Relaxed structures: CaYIr4

One point defect at a time was put into CaYIr4: Ir-on-Y antisite; H interstitial; B interstitial. The perfect cell has 24 atoms. Its lattice was held, and the atoms relaxed.

A neutral Ir-on-Y antisite in CaYIr4 (F-43m), 24-atom cell, relaxed in r2SCAN:
{"group": "R3m", "cell": {"a": 10.652, "c": 13.046}, "sites": [["Ca", "3a", 0, 0, 0.5041], ["Ca", "9b", 0.1721, 0.3442, 0.8349], ["Ir", "3a", 0, 0, 0.2883], ["Ir", "3a", 0, 0, 0.867], ["Ir", "9b", 0.0195, 0.5097, 0.8726], ["Ir", "9b", 0.0807, 0.1614, 0.0423], ["Ir", "9b", 0.1668, 0.0834, 0.7075], ["Ir", "18c", 0.0923, 0.4245, 0.0385], ["Y", "9b", 0.1671, 0.3343, 0.5826]]}

A neutral Ir-on-Y antisite in CaYIr4 (F-43m), 24-atom cell, relaxed in PBEsol:
{"group": "R3m", "cell": {"a": 10.59, "c": 12.97}, "sites": [["Ca", "3a", 0, 0, 0.503], ["Ca", "9b", 0.1715, 0.343, 0.8347], ["Ir", "3a", 0, 0, 0.2841], ["Ir", "3a", 0, 0, 0.868], ["Ir", "9b", 0.0185, 0.5093, 0.8731], ["Ir", "9b", 0.0809, 0.1618, 0.0429], ["Ir", "9b", 0.1667, 0.0834, 0.7075], ["Ir", "18c", 0.092, 0.424, 0.0387], ["Y", "9b", 0.167, 0.3341, 0.5826]]}

A neutral H interstitial in CaYIr4 (F-43m), 24-atom cell, relaxed in r2SCAN:
25
Lattice="0 0 -7.5319 0 -7.5319 0 -7.5319 0 0" pbc="T T T"
Ca -7.513 -7.511 -7.513
Ir -4.704 -6.583 -6.569
Ir -6.572 -4.673 -6.572
Ir -0.954 -2.854 -6.567
Ir -2.798 -0.904 -6.586
Y -1.872 -5.659 -5.653
Y -5.639 -1.872 -5.639
Ir -2.774 -2.839 -4.763
Ir -6.569 -6.583 -4.704
Ir -4.709 -4.67 -4.709
Ir -0.915 -0.896 -4.727
Ca -3.764 -7.448 -3.764
Ca -0.011 -3.762 -3.763
H -3.414 -2.039 -3.414
Ir -0.946 -6.593 -2.81
Ir -2.809 -4.697 -2.809
Ir -4.763 -2.839 -2.774
Ir -6.586 -0.904 -2.798
Y -5.653 -5.659 -1.872
Y -1.825 -1.863 -1.825
Ir -6.567 -2.854 -0.954
Ir -2.81 -6.593 -0.946
Ir -0.943 -4.689 -0.943
Ir -4.727 -0.896 -0.915
Ca -3.763 -3.762 -0.011

A neutral H interstitial in CaYIr4 (F-43m), 24-atom cell, relaxed in PBEsol:
25
Lattice="0 0 -7.488 0 -7.488 0 -7.488 0 0" pbc="T T T"
Ca -7.469 -7.468 -7.469
Ir -4.676 -6.543 -6.536
Ir -6.537 -4.652 -6.537
Ir -0.943 -2.829 -6.532
Ir -2.786 -0.904 -6.549
Y -1.86 -5.626 -5.621
Y -5.606 -1.861 -5.606
Ir -6.536 -6.543 -4.676
Ir -4.681 -4.648 -4.681
Ir -2.766 -2.829 -4.735
Ir -0.913 -0.897 -4.696
Ca -3.744 -7.401 -3.744
Ca -0.013 -3.739 -3.742
H -3.376 -2.007 -3.376
Ir -0.938 -6.551 -2.795
Ir -2.795 -4.669 -2.795
Ir -4.735 -2.829 -2.766
Ir -6.549 -0.904 -2.786
Y -5.621 -5.626 -1.86
Y -1.811 -1.852 -1.811
Ir -2.795 -6.551 -0.938
Ir -0.935 -4.667 -0.935
Ir -6.532 -2.829 -0.943
Ir -4.696 -0.897 -0.913
Ca -3.742 -3.739 -0.013

A neutral B interstitial in CaYIr4 (F-43m), 24-atom cell, relaxed in r2SCAN:
{"group": "R3m", "cell": {"a": 10.652, "c": 13.046}, "sites": [["B", "3a", 0, 0, 0.3972], ["Ca", "3a", 0, 0, 0.988], ["Ca", "9b", 0.0148, 0.5074, 0.0056], ["Ir", "3a", 0, 0, 0.6311], ["Ir", "9b", 0.0065, 0.5033, 0.6252], ["Ir", "9b", 0.0837, 0.1673, 0.7917], ["Ir", "9b", 0.1822, 0.0911, 0.4723], ["Ir", "18c", 0.0832, 0.4145, 0.7912], ["Y", "3a", 0, 0, 0.2135], ["Y", "9b", 0.002, 0.501, 0.2551]]}

A neutral B interstitial in CaYIr4 (F-43m), 24-atom cell, relaxed in PBEsol:
{"group": "R3m", "cell": {"a": 10.59, "c": 12.97}, "sites": [["B", "3a", 0, 0, 0.3938], ["Ca", "3a", 0, 0, 0.9881], ["Ca", "9b", 0.0151, 0.5076, 0.0055], ["Ir", "3a", 0, 0, 0.6317], ["Ir", "9b", 0.0046, 0.5023, 0.6256], ["Ir", "9b", 0.0837, 0.1675, 0.7924], ["Ir", "9b", 0.1811, 0.0905, 0.4733], ["Ir", "18c", 0.0827, 0.4141, 0.7911], ["Y", "3a", 0, 0, 0.2117], ["Y", "9b", 0.0016, 0.5008, 0.255]]}
